Cs2CdCl2F2 (I4/mmm)

This crystal was derived from Cs2CdCl4 (I4/mmm) by replacing 50% of the Cl by F in an ordered pattern.

We optimised the atoms and lattice with plane-wave PBE in VASP, keeping the symmetry. We then ran the hybrid PBE0@PBE (GPAW) and rSCAN (Quantum ESPRESSO) on the result. For comparison we relaxed it with the machine-learned potential SevenNet-l3i5.

Computing times, on virtual CPUs of a shared server
Method | k-points | One run
PBE (VASP) | 5×5×5 | not given
rSCAN (Quantum ESPRESSO) | 5×5×5 | 5.6 min on 6 CPUs
PBE0@PBE (GPAW) | 3×3×3 | not given
SevenNet-l3i5 | n/a | 2.8 s on 1 CPU
One run is the wall time to compute the 7-atom cell from scratch, at fixed geometry with those k-points, plus any analysis of its bands, orbitals and charges, which differs between methods.

A machine-learned potential finds that this structure, once disturbed, distorts and gains at least 36 meV per atom. The PBE0@PBE k-mesh misses a band edge, which was reached by a step of 0.31 eV along the PBE bands.

The crystal is tetragonal (I4/mmm). Its primitive cell in POSCAR format:
Cs2CdCl2F2
1.0
0 -5.4259 0
-5.4259 0 0
2.713 -2.713 -7.2721
F Cl Cd Cs
2 2 1 2
Direct
0.1506 0.8494 0.6988
0.8494 0.1506 0.3012
0.5 0 0
0 0.5 0
0 0 0
0.3449 0.6551 0.3102
0.6551 0.3449 0.6898

Cd has 4 Cl at 2.71 and 2 F at 2.19 Å.

At 0 K, PBE in the program Quantum ESPRESSO finds it unstable, with imaginary vibration at the zone centre (down to 30i cm⁻¹).

Property | Method and value
Band gap (eV) | PBE gives 3.43, PBE0@PBE gives 5.49, rSCAN gives 3.91
Formation energy (eV/atom) | PBE gives −2.033, SevenNet-l3i5 gives −2.053
Volume per atom (Å³) | PBE gives 30.59, SevenNet-l3i5 gives 30.87
Bulk modulus (GPa) | PBE gives 21
Shear modulus (GPa) | PBE gives 8
Debye temperature from elasticity (K) | PBE gives 152

In PBE the gap is indirect; the valence edge is mainly Cl p.